Relaxed structures: Na2TaNbO6

Biaxial strain was applied to Na2TaNbO6 in the (001) plane. Positive strain is tensile. The atoms and the rest of the lattice relaxed, so that the only stress is the imposed one.

Na2TaNbO6 (P4/m), +1% biaxial strain in the (001) plane, relaxed in PBE (VASP):
{"group": "P4/m", "cell": {"a": 5.598, "c": 3.974}, "sites": [["Na", "2f", 0, 0.5, 0.5], ["Nb", "1a", 0, 0, 0], ["O", "1b", 0, 0, 0.5], ["O", "1d", 0.5, 0.5, 0.5], ["O", "4j", 0.2096, 0.29, 0], ["Ta", "1c", 0.5, 0.5, 0]]}

Na2TaNbO6 (P4/m), +2% biaxial strain in the (001) plane, relaxed in PBE (VASP):
{"group": "P4/m", "cell": {"a": 5.653, "c": 3.964}, "sites": [["Na", "2f", 0, 0.5, 0.5], ["Nb", "1a", 0, 0, 0], ["O", "1b", 0, 0, 0.5], ["O", "1d", 0.5, 0.5, 0.5], ["O", "4j", 0.2186, 0.2811, 0], ["Ta", "1c", 0.5, 0.5, 0]]}

Na2TaNbO6 (P4/m), +3% biaxial strain in the (001) plane, relaxed in PBE (VASP):
{"group": "P4/m", "cell": {"a": 5.709, "c": 3.955}, "sites": [["Na", "2f", 0, 0.5, 0.5], ["Nb", "1a", 0, 0, 0], ["O", "1b", 0, 0, 0.5], ["O", "1d", 0.5, 0.5, 0.5], ["O", "4j", 0.2301, 0.2698, 0], ["Ta", "1c", 0.5, 0.5, 0]]}

Na2TaNbO6 (P4/m), +3% biaxial strain in the (001) plane, other dimensions held, relaxed in PBE (VASP):
{"group": "P4/m", "cell": {"a": 5.709, "c": 3.985}, "sites": [["Na", "2f", 0, 0.5, 0.5], ["Nb", "1a", 0, 0, 0], ["O", "1b", 0, 0, 0.5], ["O", "1d", 0.5, 0.5, 0.5], ["O", "4j", 0.2315, 0.2683, 0], ["Ta", "1c", 0.5, 0.5, 0]]}
